Relaxed structures: MgTe

In MgTe, one Te atom in 36 was replaced by Cl or Sn. All runs used one cell of 72 atoms, in which the atoms and the lattice relaxed.

Cl substituting for Te in MgTe (P63/mmc), 1 in 36, relaxed in r2SCAN (our DFT code):
{"group": "P-6m2", "cell": {"a": 12.604, "c": 13.756}, "sites": [["Cl", "1a", 0, 0, 0], ["Mg", "6n", 0.2217, 0.1109, 0.3756], ["Mg", "6n", 0.2225, 0.4451, 0.1253], ["Mg", "6n", 0.2226, 0.4452, 0.3748], ["Mg", "6n", 0.2278, 0.1139, 0.1284], ["Mg", "6n", 0.5552, 0.1105, 0.3761], ["Mg", "6n", 0.556, 0.112, 0.1256], ["Te", "1b", 0, 0, 0.5], ["Te", "1c", "1/3", "2/3", 0], ["Te", "1d", "1/3", "2/3", 0.5], ["Te", "1e", "2/3", "1/3", 0], ["Te", "1f", "2/3", "1/3", 0.5], ["Te", "6l", 0.3307, 0.0004, 0], ["Te", "6m", 0.001, 0.3328, 0.5], ["Te", "6n", 0.1098, 0.2195, 0.2463], ["Te", "6n", 0.1105, 0.5552, 0.2494], ["Te", "6n", 0.4456, 0.2228, 0.2513]]}

Cl substituting for Te in MgTe (P63/mmc), 1 in 36, relaxed in PBEsol (our DFT code):
{"group": "P-6m2", "cell": {"a": 12.519, "c": 13.65}, "sites": [["Cl", "1a", 0, 0, 0], ["Mg", "6n", 0.2217, 0.1109, 0.3754], ["Mg", "6n", 0.2225, 0.4451, 0.3747], ["Mg", "6n", 0.2226, 0.4452, 0.1254], ["Mg", "6n", 0.2258, 0.1129, 0.1273], ["Mg", "6n", 0.5553, 0.1107, 0.376], ["Mg", "6n", 0.5561, 0.1121, 0.1257], ["Te", "1b", 0, 0, 0.5], ["Te", "1c", "1/3", "2/3", 0], ["Te", "1d", "1/3", "2/3", 0.5], ["Te", "1e", "2/3", "1/3", 0], ["Te", "1f", "2/3", "1/3", 0.5], ["Te", "6l", 0, 0.3311, 0], ["Te", "6m", 0.0011, 0.3329, 0.5], ["Te", "6n", 0.1098, 0.2196, 0.2463], ["Te", "6n", 0.1104, 0.5552, 0.2494], ["Te", "6n", 0.445, 0.2225, 0.251]]}

Sn substituting for Te in MgTe (P63/mmc), 1 in 36, spin-polarized, relaxed in r2SCAN (our DFT code):
{"group": "P-6m2", "cell": {"a": 12.608, "c": 13.804}, "sites": [["Mg", "6n", 0.2207, 0.1104, 0.1308], ["Mg", "6n", 0.2221, 0.4442, 0.125], ["Mg", "6n", 0.2224, 0.4448, 0.3754], ["Mg", "6n", 0.2228, 0.1114, 0.3764], ["Mg", "6n", 0.5554, 0.1107, 0.1248], ["Mg", "6n", 0.5555, 0.1111, 0.375], ["Sn", "1a", 0, 0, 0], ["Te", "1b", 0, 0, 0.5], ["Te", "1c", "1/3", "2/3", 0], ["Te", "1d", "1/3", "2/3", 0.5], ["Te", "1e", "2/3", "1/3", 0], ["Te", "1f", "2/3", "1/3", 0.5], ["Te", "6l", 0.0004, 0.3306, 0], ["Te", "6m", 0.3346, 0.0005, 0.5], ["Te", "6n", 0.111, 0.5555, 0.2494], ["Te", "6n", 0.1122, 0.2244, 0.2538], ["Te", "6n", 0.445, 0.2225, 0.2498]]}

Sn substituting for Te in MgTe (P63/mmc), 1 in 36, spin-polarized, relaxed in PBEsol (our DFT code) (doubtful):
{"group": "P-6m2", "cell": {"a": 12.5, "c": 13.726}, "sites": [["Mg", "6n", 0.2189, 0.1094, 0.1304], ["Mg", "6n", 0.2222, 0.4443, 0.1254], ["Mg", "6n", 0.2226, 0.4451, 0.3759], ["Mg", "6n", 0.2231, 0.1115, 0.3764], ["Mg", "6n", 0.5555, 0.1109, 0.125], ["Mg", "6n", 0.5557, 0.1114, 0.3748], ["Sn", "1a", 0, 0, 0], ["Te", "1b", 0, 0, 0.5], ["Te", "1c", "1/3", "2/3", 0], ["Te", "1d", "1/3", "2/3", 0.5], ["Te", "1e", "2/3", "1/3", 0], ["Te", "1f", "2/3", "1/3", 0.5], ["Te", "6l", 0.0003, 0.3303, 0], ["Te", "6m", 0.3351, 0.0008, 0.5], ["Te", "6n", 0.1111, 0.5556, 0.2495], ["Te", "6n", 0.1125, 0.2251, 0.2544], ["Te", "6n", 0.4447, 0.2224, 0.2493]]}

Sn substituting for Te in MgTe (P63/mmc), 1 in 36, spin-polarized, relaxed in M06-SX (VASP):
{"group": "P-6m2", "cell": {"a": 12.538, "c": 13.746}, "sites": [["Mg", "6n", 0.2204, 0.1102, 0.1313], ["Mg", "6n", 0.2221, 0.4441, 0.125], ["Mg", "6n", 0.2225, 0.4449, 0.3755], ["Mg", "6n", 0.2229, 0.1115, 0.3766], ["Mg", "6n", 0.5553, 0.1106, 0.1247], ["Mg", "6n", 0.5555, 0.111, 0.3749], ["Sn", "1a", 0, 0, 0], ["Te", "1b", 0, 0, 0.5], ["Te", "1c", "1/3", "2/3", 0], ["Te", "1d", "1/3", "2/3", 0.5], ["Te", "1e", "2/3", "1/3", 0], ["Te", "1f", "2/3", "1/3", 0.5], ["Te", "6l", 0.0003, 0.3302, 0], ["Te", "6m", 0.3348, 0.0006, 0.5], ["Te", "6n", 0.111, 0.5555, 0.2493], ["Te", "6n", 0.1123, 0.2246, 0.2543], ["Te", "6n", 0.4451, 0.2225, 0.2497]]}

Sn substituting for Te in MgTe (P63/mmc), 1 in 36, spin-polarized, relaxed in HSE06 (our DFT code):
{"group": "P-6m2", "cell": {"a": 12.586, "c": 13.736}, "sites": [["Mg", "6n", 0.2214, 0.1107, 0.1312], ["Mg", "6n", 0.2221, 0.4441, 0.125], ["Mg", "6n", 0.2224, 0.4449, 0.3754], ["Mg", "6n", 0.2229, 0.1114, 0.3765], ["Mg", "6n", 0.5553, 0.1106, 0.1247], ["Mg", "6n", 0.5555, 0.111, 0.375], ["Sn", "1a", 0, 0, 0], ["Te", "1b", 0, 0, 0.5], ["Te", "1c", "1/3", "2/3", 0], ["Te", "1d", "1/3", "2/3", 0.5], ["Te", "1e", "2/3", "1/3", 0], ["Te", "1f", "2/3", "1/3", 0.5], ["Te", "6l", 0.0003, 0.3304, 0], ["Te", "6m", 0.3347, 0.0005, 0.5], ["Te", "6n", 0.111, 0.5555, 0.2493], ["Te", "6n", 0.1123, 0.2246, 0.2542], ["Te", "6n", 0.4452, 0.2226, 0.2498]]}
